Relaxed structures: GeTe

The amount of Au in strained GeTe was varied, by putting it in place of one Ge atom in cells of 32, 16 and 8 atoms. In each cell the atoms and the lattice normal to the strained plane relaxed.

Au substituting for Ge in GeTe (R3m), under -1.6% of biaxial strain in the (0001) plane, 6.25% Au, relaxed in PBEsol (GPAW):
{"group": "R3m", "cell": {"a": 16.384, "c": 10.463}, "sites": [["Au", "3a", 0, 0, 0.9997], ["Ge", "9b", 0.0007, 0.5004, 0.004], ["Ge", "9b", 0.0838, 0.1675, 0.6691], ["Ge", "9b", 0.1647, 0.0824, 0.334], ["Ge", "18c", 0.0839, 0.4155, 0.666], ["Te", "3a", 0, 0, 0.5219], ["Te", "9b", 0.0811, 0.1623, 0.1834], ["Te", "9b", 0.167, 0.334, 0.8538], ["Te", "9b", 0.168, 0.084, 0.8514], ["Te", "18c", 0.0837, 0.4158, 0.1885]]}

Au substituting for Ge in GeTe (R3m), under -1.6% of biaxial strain in the (0001) plane, 12.5% Au, relaxed in PBEsol (GPAW):
{"group": "R3m", "cell": {"a": 8.192, "c": 20.666}, "sites": [["Au", "3a", 0, 0, 0.9973], ["Ge", "3a", 0, 0, 0.4956], ["Ge", "9b", 0.0028, 0.5014, 0.4987], ["Ge", "9b", 0.0039, 0.5019, 0.9994], ["Te", "3a", 0, 0, 0.2399], ["Te", "3a", 0, 0, 0.7401], ["Te", "9b", 0.1672, 0.3343, 0.0744], ["Te", "9b", 0.1688, 0.3376, 0.5752]]}

Au substituting for Ge in GeTe (R3m), under -1.6% of biaxial strain in the (0001) plane, 25% Au, relaxed in PBEsol (GPAW):
{"group": "R3m", "cell": {"a": 8.192, "c": 10.281}, "sites": [["Au", "3a", 0, 0, 0.0107], ["Ge", "9b", 0.1674, 0.3348, 0.3338], ["Te", "3a", 0, 0, 0.5232], ["Te", "9b", 0.1682, 0.3364, 0.8496]]}
